Relaxed structures: Ti3Te4

Biaxial strain was applied to Ti3Te4 in the (001) plane. Positive strain is tensile. The atoms and the rest of the lattice relaxed, so that the only stress is the imposed one.

Ti3Te4 (C2/m), -1% biaxial strain in the (001) plane, relaxed in PBE (VASP):
{"group": "C2/m", "cell": {"a": 14.262, "b": 3.772, "c": 7.101, "beta": 118.96}, "sites": [["Te", "4i", 0.1052, 0, 0.4463], ["Te", "4i", 0.1356, 0.5, 0.9586], ["Ti", "2a", 0, 0, 0], ["Ti", "4i", 0.2478, 0, 0.2967]]}

Ti3Te4 (C2/m), -0.5% biaxial strain in the (001) plane, relaxed in PBE (VASP):
{"group": "C2/m", "cell": {"a": 14.334, "b": 3.791, "c": 7.09, "beta": 119.08}, "sites": [["Te", "4i", 0.1059, 0, 0.4474], ["Te", "4i", 0.1352, 0.5, 0.9588], ["Ti", "2a", 0, 0, 0], ["Ti", "4i", 0.2474, 0, 0.2964]]}

Ti3Te4 (C2/m), +0.5% biaxial strain in the (001) plane, relaxed in PBE (VASP):
{"group": "C2/m", "cell": {"a": 14.457, "b": 3.829, "c": 7.069, "beta": 119.17}, "sites": [["Te", "4i", 0.1075, 0, 0.7654], ["Te", "4i", 0.1344, 0.5, 0.31], ["Ti", "2a", 0, 0, 0], ["Ti", "4i", 0.2467, 0, 0.1979]]}

Ti3Te4 (C2/m), +1% biaxial strain in the (001) plane, relaxed in PBE (VASP):
{"group": "C2/m", "cell": {"a": 14.457, "b": 3.848, "c": 7.058, "beta": 118.79}, "sites": [["Te", "4i", 0.1083, 0, 0.7659], ["Te", "4i", 0.1339, 0.5, 0.3091], ["Ti", "2a", 0, 0, 0], ["Ti", "4i", 0.2463, 0, 0.1977]]}

Ti3Te4 (C2/m), +1% biaxial strain in the (001) plane, other dimensions held, relaxed in PBE (VASP):
{"group": "C2/m", "cell": {"a": 14.496, "b": 3.848, "c": 7.096, "beta": 119.06}, "sites": [["Te", "4i", 0.1082, 0, 0.7667], ["Te", "4i", 0.1343, 0.5, 0.3088], ["Ti", "2a", 0, 0, 0], ["Ti", "4i", 0.2464, 0, 0.1977]]}
